Relaxed structures: GeO2

The amount of N in GeO2 was varied, by putting it in place of one O atom in cells of 27 and 9 atoms. In each cell the atoms and the lattice relaxed.

N substituting for O in GeO2 (P3121), 5.56% N, spin-polarized, relaxed in PBEsol (GPAW):
27
Lattice="2.5015 -4.2758 -5.7068 -5.0766 -0.0144 -5.7282 2.5118 4.265 -5.6939" pbc="T T T"
Ge -1.19 1.873 -13.332
N 0.559 1.498 -12.859
O -2.047 2.604 -11.953
O 0.485 -1.642 -11.939
Ge -1.184 -1.926 -11.423
O -1.803 -0.336 -10.95
O 3.221 -0.339 -10.945
O -1.328 -2.931 -9.965
O 1.169 1.333 -9.992
Ge -2.813 -0.004 -9.527
Ge 2.217 -0.013 -9.519
O 1.186 -1.371 -9.05
O -1.305 2.915 -9.046
O 0.765 -3.957 -8.081
O -1.817 0.314 -8.088
O 3.178 0.329 -8.072
Ge 1.373 -2.367 -7.589
Ge -1.166 1.893 -7.603
O 3.046 -2.637 -7.074
O 0.501 1.614 -7.085
O 0.533 -1.614 -6.219
Ge -1.156 -1.896 -5.737
Ge 1.357 2.356 -5.719
O -1.77 -0.311 -5.222
O 1.214 1.355 -4.257
Ge -2.766 0.006 -3.786
O 1.221 -1.346 -3.351

N substituting for O in GeO2 (P3121), 16.7% N, spin-polarized, relaxed in PBEsol (GPAW):
9
Lattice="5.1821 -0.0091 0.0602 -2.5972 4.1728 -0.0023 0.0676 0.0356 5.6881" pbc="T T T"
O 0.809 3.941 0.518
O 1.309 1.372 1.496
Ge 2.37 0.028 1.941
O -1.237 2.798 2.316
O 3.333 0.282 3.412
Ge 4.051 1.845 3.885
N 0.613 1.48 4.317
O 3.138 2.696 5.158
Ge 1.472 2.38 5.69
